Computed properties of PdRh2PtAg2 (C2/m)

PdRh2PtAg2 was derived from Pt2Ag (P-3m1) by making a 1 + 1 superlattice of Pt and Rh (11-20) planes ({110} on the underlying cubic axes), then replacing 50% of the Pt by Pd in an ordered pattern.

The geometry is from r2SCAN (our DFT code, 500 eV cutoff) under symmetry constraints. Values from the hybrid HSE06 (our DFT code) and PBEsol (our DFT code) follow a separate relaxation.

Computing times, on virtual CPUs of a shared AMD EPYC server
Method | k-points | One run
r2SCAN (our DFT code) | 6×6×6 | 3.6 min on 1 CPU
r2SCAN (VASP) | 6×6×6 | not given
PBEsol (our DFT code) | 6×6×6 | 1.9 min on 1 CPU
r2SCAN+rVV10 (our DFT code) | 6×6×6 | 66 s on 2 CPUs
HSE06 (our DFT code) | 6×6×6 | 2.1 min on 12 CPUs
One run is the wall time to compute the 12-atom cell from scratch, at fixed geometry with those k-points, plus any analysis of its bands, orbitals and charges, which differs between methods.

HSE06 tends to make a metal's bands too wide and its moments too large, so a GGA is often nearer to measurement. The density of states is a broadened average over interpolated bands, and can be 20% or more from the value at the Fermi level itself.

The crystal is monoclinic (C2/m). Its primitive cell in POSCAR format:
PdRh2PtAg2
1.0
0 0 -5.5301
-0.0035 4.7801 2.765
6.9272 -0.0052 2.765
Ag Rh Pd Pt
4 4 2 2
Direct
0.0013 0 0
0.4987 0 0
0.0019 0.5001 0.0038
0.4981 0.4999 0.9962
0.6604 0.6632 0.6515
0.1542 0.6632 0.6515
0.3458 0.3368 0.3485
0.8396 0.3368 0.3485
0.667 0.1631 0.6709
0.833 0.8369 0.3291
0.1594 0.1607 0.658
0.3406 0.8393 0.342

Property | Method and value
Formation energy (eV/atom) | r2SCAN gives 0.102, HSE06 gives 0.111, PBEsol gives 0.108
Volume per atom (Å³) | r2SCAN gives 15.26, HSE06 gives 15.31, PBEsol gives 14.89
Bulk modulus (GPa) | PBEsol gives 203
Density of states within 0.4 eV of E_F (states/eV per atom) | r2SCAN gives 1.20, HSE06 gives 0.74, PBEsol gives 1.24
Shear modulus (GPa) | PBEsol gives 74
Debye temperature from elasticity (K) | PBEsol gives 320

It has no band gap in r2SCAN. It has none in HSE06 either.

At 0 K, PBEsol finds no imaginary vibration at the zone centre. In r2SCAN it is unstable against its elements.